Hf2PtNiSn2 (R3m)

This crystal was derived from Zr2PtNiSn2 (R3m; itself made from ZrNiSn by substitution) by replacing Zr by Hf.

We optimised the atoms and lattice with plane-wave PBEsol in VASP, keeping the symmetry. For comparison we relaxed it with the machine-learned potential MACE-MPA-0.

Computing times, on virtual CPUs of a shared server
Method | k-points | One run
PBEsol (VASP) | 7×7×7 | 3.6 min on 1 CPU
mBJ (VASP) | 7×7×7 | 17 min on 1 CPU
MACE-MPA-0 | n/a | under 1 s on 1 CPU
One run is the wall time to compute the 6-atom cell from scratch, at fixed geometry with those k-points, plus any analysis of its bands, orbitals and charges, which differs between methods.

The properties listed below are for a state with no moment on Ni. Spin-orbit coupling is left out of the properties listed below, though the crystal holds Pt.

The crystal is trigonal (R3m). Its primitive cell in POSCAR format:
Hf2PtNiSn2
1.0
2.1842 -3.7832 0
-4.3684 0 0
0 2.5221 -7.1319
Ni Hf Sn Pt
1 2 2 1
Direct
0.2492 0.6246 0.8738
0.9952 0.9976 0.9928
0.0058 0.5029 0.5086
0.4915 0.7457 0.2372
0.5074 0.2537 0.7612
0.2509 0.1255 0.3764

Property | PBEsol | MACE-MPA-0
Band gap (eV) | 0.59 | n/a
Formation energy (eV/atom) | −0.838 | −0.801
Volume per atom (Å³) | 19.64 | 20.29
Bulk modulus (GPa) | n/a | 138
Harmonic-mean electron mass (m_e) | 0.770 | n/a
Harmonic-mean hole mass (m_e) | 0.52 | n/a

In PBEsol the gap is indirect; the valence edge is mainly Hf d; the conduction edge is mainly Hf d, Pt d and Ni d.

At 0 K, MACE-MPA-0 finds no imaginary vibration in a supercell of 24 atoms.